Relaxed structures: NiSi2

In NiSi2, every Ni atom was replaced by Ti or Co. Each began in the structure of NiSi2, and the atoms and the lattice relaxed within its symmetry.

NiSi2 (Fm-3m), relaxed in PW91 (GPAW):
{"group": "Fm-3m", "cell": {"a": 5.457}, "sites": [["Ni", "4a", 0, 0, 0], ["Si", "8c", 0.25, 0.25, 0.25]]}

NiSi2 (Fm-3m), relaxed in PBE (SIESTA):
{"group": "Fm-3m", "cell": {"a": 5.46}, "sites": [["Ni", "4a", 0, 0, 0], ["Si", "8c", 0.25, 0.25, 0.25]]}

TiSi2 (Fm-3m), spin-polarized, unstable to distortion according to a learned potential, relaxed in PBEsol (VASP):
{"group": "Fm-3m", "cell": {"a": 5.876}, "sites": [["Si", "8c", 0.25, 0.25, 0.25], ["Ti", "4a", 0, 0, 0]]}

TiSi2 (Fm-3m), spin-polarized, unstable to distortion according to a learned potential, relaxed in r2SCAN (our DFT code):
{"group": "Fm-3m", "cell": {"a": 5.937}, "sites": [["Si", "8c", 0.25, 0.25, 0.25], ["Ti", "4a", 0, 0, 0]]}

TiSi2 (Fm-3m), spin-polarized, unstable to distortion according to a learned potential, relaxed in PBE (SIESTA):
{"group": "Fm-3m", "cell": {"a": 5.964}, "sites": [["Si", "8c", 0.25, 0.25, 0.25], ["Ti", "4a", 0, 0, 0]]}

CoSi2 (Fm-3m), relaxed in PW91 (GPAW):
{"group": "Fm-3m", "cell": {"a": 5.374}, "sites": [["Co", "4a", 0, 0, 0], ["Si", "8c", 0.25, 0.25, 0.25]]}
